Crystal record: Mg14SiAs (Amm2)

Mg14SiAs was modelled from Mg14SiBi (Amm2) by replacing Bi by As.

How was it computed?
The geometry is from PBE (VASP, 450 eV cutoff) under symmetry constraints. Values from the machine-learned potential SevenNet-l3i5 follow a separate relaxation.

Computing times, on virtual CPUs of a shared server
Method | k-points | One run
PBE (VASP) | 3×6×6 | 2.8 min on 2 CPUs
r2SCAN (VASP) | 3×6×6 | 11 min on 2 CPUs
SevenNet-l3i5 | n/a | under 1 s on 1 CPU
One run is the wall time to compute the 16-atom cell from scratch, at fixed geometry with those k-points, plus any analysis of its bands, orbitals and charges, which differs between methods.

The density of states is a broadened average over interpolated bands, and can be 20% or more from the value at the Fermi level itself. The k-mesh alone can make changes of about 3% in the density of states, so its trend here is hardly resolved.

Where are the atoms?
The crystal is orthorhombic (Amm2). Its primitive cell in extended XYZ format, in Å:
16
Lattice="0 10.0412 0 -3.1963 0 5.4221 3.1963 0 5.4221" pbc="T T T"
Mg 0 0 1.774
Mg 0 0 7.192
Mg 1.591 5.021 4.382
Mg 1.595 0 4.529
Mg -1.591 5.021 4.382
Mg -1.595 0 4.529
Mg 1.61 2.687 6.351
Mg 1.61 7.354 6.351
Mg -1.61 2.687 6.351
Mg -1.61 7.354 6.351
Mg 0 2.535 3.616
Mg 0 7.506 3.616
Mg 0 2.503 9.05
Mg 0 7.538 9.05
Si 0 5.021 1.867
As 0 5.021 7.36

What does the calculation predict?
Method | Formation energy (eV/atom) | Volume per atom (Å³) | Bulk modulus (GPa) | Density of states within 0.4 eV of E_F (states/eV per atom)
PBE | −0.001 | 21.75 | n/a | 0.42
SevenNet-l3i5 | 0.009 | 21.93 | 34 | n/a

It has no band gap in PBE, and the states at the Fermi level are mainly Mg p and Mg s.

What is known of its stability?
At 0 K, SevenNet-l3i5 finds it unstable, with imaginary vibration in a supercell of 64 atoms (down to 50i cm⁻¹).